Hexagonal Ba2Ga3Si from first principles

Ba2Ga3Si was derived from BaSi2 (P-3m1) by replacing 75% of the Si by Ga in an ordered pattern.

The geometry is from r2SCAN (our DFT code, 500 eV cutoff) under symmetry constraints. Values from the hybrid HSE06 (our DFT code), PBEsol (our DFT code) and the machine-learned potential PET-OMat-S follow a separate relaxation.

Computing times, on virtual CPUs of a shared AMD EPYC server
Method | k-points | One run
r2SCAN (our DFT code) | 7×5×5 | 66 s on 1 CPU
PBEsol (our DFT code) | 7×5×5 | 31 s on 1 CPU
MS-B86bl (VASP) | 7×5×5 | not given
HSE06 (our DFT code) | 7×5×5 | 57 s on 8 CPUs
PET-OMat-S | n/a | under 1 s on 1 CPU
One run is the wall time to compute the 12-atom cell from scratch, at fixed geometry with those k-points, plus any analysis of its bands, orbitals and charges, which differs between methods.

HSE06 tends to make a metal's bands too wide and its moments too large, so a GGA is often nearer to measurement. The density of states is a broadened average over interpolated bands, and can be 20% or more from the value at the Fermi level itself.

{"space_group": "P6/mmm (No. 191)", "abc_angstrom": [8.666, 8.666, 5.131], "angles": [90, 90, 120], "sites": [["Ga", "6m", 0.1683, 0.3366, 0.5], ["Si", "2d", 0.3333, 0.6667, 0.5], ["Ba", "3f", 0, 0.5, 0], ["Ba", "1a", 0, 0, 0]]}

Property | r2SCAN | HSE06 | PBEsol | PET-OMat-S
Formation energy (eV/atom) | −0.587 | −0.529 | −0.515 | −0.459
Volume per atom (Å³) | 27.80 | 28.00 | 26.75 | 28.40
Bulk modulus (GPa) | n/a | n/a | 47 | 39
Density of states within 0.4 eV of E_F (states/eV per atom) | 0.43 | 0.36 | 0.51 | n/a
Shear modulus (GPa) | n/a | n/a | 37 | 31
Debye temperature from elasticity (K) | n/a | n/a | 291 | 267

It has no band gap in r2SCAN, and the states at the Fermi level are mainly Ga p and Ba d. It has none in HSE06 either.

At 0 K, r2SCAN finds no imaginary vibration at the zone centre. Its r2SCAN energy of mixing from BaSi2 and BaGa2 in the P-3m1 structure is −46 meV/atom.